Computed properties of Al8AsP3Sb4 (R3m)

Al8AsP3Sb4 was derived from Ga2AsSb (R3m; itself made from GaSb by substitution) by replacing Ga by Al, then replacing 75% of the As by P in an ordered pattern.

Method
The geometry is from PBEsol (VASP, 370 eV cutoff) under symmetry constraints. Single-point runs followed with the hybrid HSE03 (VASP). Values from the machine-learned potential MACE-MPA-0 follow a separate relaxation.

Computing times, on virtual CPUs of a shared server
Method | k-points | One run
PBEsol (VASP) | 4×4×4 | 2.2 min on 1 CPU
mBJ (VASP) | 4×4×4 | 7.5 min on 1 CPU
HSE03 (VASP) | 2×2×2 | 8.4 min on 1 CPU
MACE-MPA-0 | n/a | under 1 s on 1 CPU
One run is the wall time to compute the 16-atom cell from scratch, at fixed geometry with those k-points, plus any analysis of its bands, orbitals and charges, which differs between methods.

The formation energy's elemental references include orthorhombic P.

Properties
Band gap (eV): PBEsol gives 0.34, HSE03 gives 0.89
Formation energy (eV/atom): PBEsol gives −0.250, MACE-MPA-0 gives −0.313
Volume per atom (Å³): PBEsol gives 24.97, MACE-MPA-0 gives 25.11
Bulk modulus (GPa): MACE-MPA-0 gives 66
Harmonic-mean electron mass (m_e): PBEsol gives 0.181

In PBEsol the gap is direct in this ordered cell; the valence edge is mainly Sb p; the conduction edge is mainly P s and Al s.

Stability
At 0 K, MACE-MPA-0 finds no imaginary vibration at the zone centre.

Structure
The crystal is trigonal (R3m). Its primitive cell in fractional coordinates:
a, b, c = 8.252, 8.252, 8.282 Å; α, β, γ = 119.88°, 90°, 60°
Al 0.0103 0.9891 0.9788
Al 0.0103 0.4795 0.9788
Al 0.5006 0.9891 0.9788
Al 0.5073 0.4854 0.9781
Al 0.4914 0.0167 0.5253
Al 0.4914 0.5172 0.5253
Al 0.9919 0.0167 0.5253
Al 0.9941 0.5117 0.5176
P 0.3745 0.2511 0.8767
P 0.3745 0.751 0.8767
P 0.8744 0.2511 0.8767
As 0.8741 0.7517 0.8776
Sb 0.8759 0.2468 0.3709
Sb 0.8759 0.7482 0.3709
Sb 0.3773 0.2468 0.3709
Sb 0.3762 0.7476 0.3715